Relaxed structures: TiTa2W5

In TiTa2W5, every W atom was replaced by Nb or Mo. Each began in the structure of TiTa2W5, and the atoms and the lattice relaxed within its symmetry.

TiTa2W5 (I4/mmm), relaxed in mBEEF (VASP):
{"group": "I4/mmm", "cell": {"a": 6.316, "c": 6.329}, "sites": [["Ta", "4c", 0, 0.5, 0], ["Ti", "2a", 0, 0, 0], ["W", "2b", 0, 0, 0.5], ["W", "8f", 0.25, 0.25, 0.25]]}

TiTa2W5 (I4/mmm), relaxed in r2SCAN+SOC (our DFT code):
{"group": "I4/mmm", "cell": {"a": 6.382, "c": 6.403}, "sites": [["Ta", "4c", 0, 0.5, 0], ["Ti", "2a", 0, 0, 0], ["W", "2b", 0, 0, 0.5], ["W", "8f", 0.25, 0.25, 0.25]]}

TiTa2Nb5 (I4/mmm), relaxed in PBEsol (our DFT code):
{"group": "I4/mmm", "cell": {"a": 6.529, "c": 6.526}, "sites": [["Nb", "2b", 0, 0, 0.5], ["Nb", "8f", 0.25, 0.25, 0.25], ["Ta", "4c", 0, 0.5, 0], ["Ti", "2a", 0, 0, 0]]}

TiTa2Nb5 (I4/mmm), relaxed in mBEEF (VASP):
{"group": "I4/mmm", "cell": {"a": 6.521, "c": 6.518}, "sites": [["Nb", "2b", 0, 0, 0.5], ["Nb", "8f", 0.25, 0.25, 0.25], ["Ta", "4c", 0, 0.5, 0], ["Ti", "2a", 0, 0, 0]]}

TiTa2Nb5 (I4/mmm), relaxed in r2SCAN+SOC (our DFT code):
{"group": "I4/mmm", "cell": {"a": 6.586, "c": 6.594}, "sites": [["Nb", "2b", 0, 0, 0.5], ["Nb", "8f", 0.25, 0.25, 0.25], ["Ta", "4c", 0, 0.5, 0], ["Ti", "2a", 0, 0, 0]]}

TiTa2Mo5 (I4/mmm), relaxed in mBEEF (VASP):
{"group": "I4/mmm", "cell": {"a": 6.32, "c": 6.321}, "sites": [["Mo", "2b", 0, 0, 0.5], ["Mo", "8f", 0.25, 0.25, 0.25], ["Ta", "4c", 0, 0.5, 0], ["Ti", "2a", 0, 0, 0]]}

TiTa2Nb5 (I4/mmm), held on the lattice of TiTa2W5, relaxed in r2SCAN (our DFT code):
{"group": "I4/mmm", "cell": {"a": 6.382, "c": 6.398}, "sites": [["Nb", "2b", 0, 0, 0.5], ["Nb", "8f", 0.25, 0.25, 0.25], ["Ta", "4c", 0, 0.5, 0], ["Ti", "2a", 0, 0, 0]]}

TiTa2Nb5 (I4/mmm), held on the lattice of TiTa2W5, relaxed in PBEsol (our DFT code):
{"group": "I4/mmm", "cell": {"a": 6.347, "c": 6.361}, "sites": [["Nb", "2b", 0, 0, 0.5], ["Nb", "8f", 0.25, 0.25, 0.25], ["Ta", "4c", 0, 0.5, 0], ["Ti", "2a", 0, 0, 0]]}

TiTa2Nb5 (I4/mmm), held on the lattice of TiTa2W5, relaxed in mBEEF (VASP):
{"group": "I4/mmm", "cell": {"a": 6.316, "c": 6.329}, "sites": [["Nb", "2b", 0, 0, 0.5], ["Nb", "8f", 0.25, 0.25, 0.25], ["Ta", "4c", 0, 0.5, 0], ["Ti", "2a", 0, 0, 0]]}

TiTa2Nb5 (I4/mmm), held on the lattice of TiTa2W5, relaxed in r2SCAN+SOC (our DFT code):
{"group": "I4/mmm", "cell": {"a": 6.382, "c": 6.403}, "sites": [["Nb", "2b", 0, 0, 0.5], ["Nb", "8f", 0.25, 0.25, 0.25], ["Ta", "4c", 0, 0.5, 0], ["Ti", "2a", 0, 0, 0]]}
